Crystal record: InNi2Sb (P-6m2)

InNi2Sb was modelled from InCu2Sb (P-6m2; itself made from SnCu by substitution) by replacing Cu by Ni.

How was it computed?
The geometry is from PBE (VASP, 500 eV cutoff) under symmetry constraints. Values from the machine-learned potential SevenNet-0 follow a separate relaxation.

Computing times, on virtual CPUs of a shared server
Method | k-points | One run
PBE (VASP) | 11×11×8 | 66 s on 1 CPU
r2SCAN (VASP) | 11×11×8 | 11 min on 1 CPU
SevenNet-0 | n/a | under 1 s on 1 CPU
One run is the wall time to compute the 4-atom cell from scratch, at fixed geometry with those k-points, plus any analysis of its bands, orbitals and charges, which differs between methods.

The properties listed below are for a state with no moment on Ni. The plasma energy is the unscreened one, from the bands' slopes on the Fermi surface, which was sampled on a fine grid of its own, and not on the k-mesh. It is not the plasmon's energy, which is shifted by transitions between bands. Among metals that have been measured, Drude fits to optical data mostly come within 10% of such values for simple and noble metals. They are up to about 40% lower for transition metals and their compounds, and lower still for strongly correlated ones. The mean over directions is a root mean square, and can be far from the value in any one direction: here the values in the basal plane and along c differ by a factor of up to 1.8. The product ρλ of resistivity and mean free path follows from the Fermi surface alone, which was sampled on a fine grid of its own, and not on the k-mesh. It assumes one mean free path λ for all electrons, and gives neither ρ nor λ by itself. The smaller it is, the less resistivity a thin film's or wire's surfaces add. As a guide to real films it is rough: among metals that have been measured, fits to resistivity against thickness match it for some, and are larger for most, at times tenfold. The mean over directions is a harmonic one, and can be far from the value in any one direction: here the values in the basal plane and along c differ by a factor of up to 2.8.

Where are the atoms?
{"space_group": "P-6m2 (No. 187)", "abc_angstrom": [3.983, 3.983, 5.132], "angles": [90, 90, 120], "sites": [["Ni", "2i", 0.6667, 0.3333, 0.243], ["In", "1d", 0.3333, 0.6667, 0.5], ["Sb", "1a", 0, 0, 0]]}

What does the calculation predict?
Property | PBE | SevenNet-0
Formation energy (eV/atom) | −0.199 | −0.223
Volume per atom (Å³) | 17.63 | 17.40
Drude plasma energy (mean over directions), in eV | 6.10 | n/a
Resistivity times mean free path, ρλ (mean over directions), in 10⁻¹⁶ Ω m² | 9.4 | n/a

It has no band gap in PBE.

What is known of its stability?
At 0 K, SevenNet-0 finds no imaginary vibration in a supercell of 32 atoms.